La2C2O (C2/c)

The starting structure is a calculated one from the Alexandria database (agm005946121).

Method
The geometry is from PBEsol (our DFT code, 420 eV cutoff) under symmetry constraints. Single-point runs followed with the hybrid HSE06 (our DFT code). Values from the machine-learned potential SevenNet-l3i5 and r2SCAN (our DFT code) follow a separate relaxation.

Computing times, on virtual CPUs of a shared AMD EPYC server
Method | k-points | One run
PBEsol (our DFT code) | 7×7×5 | 61 s on 1 CPU
r2SCAN (our DFT code) | 7×7×5 | 55 s on 1 CPU
TM (VASP) | 7×7×5 | not given
HSE06 (our DFT code) | 7×7×5 | 53 s on 6 CPUs
HSE12s (our DFT code) | 7×7×5 | 66 s on 6 CPUs
SevenNet-l3i5 | n/a | under 1 s on 1 CPU
One run is the wall time to compute the 10-atom cell from scratch, at fixed geometry with those k-points, plus any analysis of its bands, orbitals and charges, which differs between methods.

The formation energy's elemental references include diamond-cubic C. HSE06 tends to make a metal's bands too wide and its moments too large, so a GGA is often nearer to measurement. The density of states is a broadened average over interpolated bands, and can be 20% or more from the value at the Fermi level itself.

Structure
The crystal is monoclinic, C2/c (No. 15), with a = 13.639 Å, b = 4.290 Å, c = 6.675 Å, β = 108.9°. Its sites are C 8f (0.2251, 0.628, 0.021); O 4e (0, 0.042, 3/4); La 8f (0.1289, 0.164, 0.096).

Properties
Property | PBEsol | HSE06 | SevenNet-l3i5 | r2SCAN
Formation energy (eV/atom) | −1.211 | n/a | −1.340 | −1.424
Volume per atom (Å³) | 18.47 | n/a | 18.92 | 19.13
Bulk modulus (GPa) | 76 | n/a | 94 | 78
Density of states at E_F (states/eV per atom) | 0.38 | 0.25 | n/a | 0.36
Shear modulus (GPa) | 28 | n/a | 28 | 28
Debye temperature from elasticity (K) | 280 | n/a | 281 | 284
Highest phonon at Γ (cm⁻¹) | 1506 | n/a | 1416 | 1521

It has no band gap in PBEsol, and the states at the Fermi level are mainly La d and C p. It has none in HSE06 or HSE12s either.

Stability
At 0 K, PBEsol finds no imaginary vibration at the zone centre.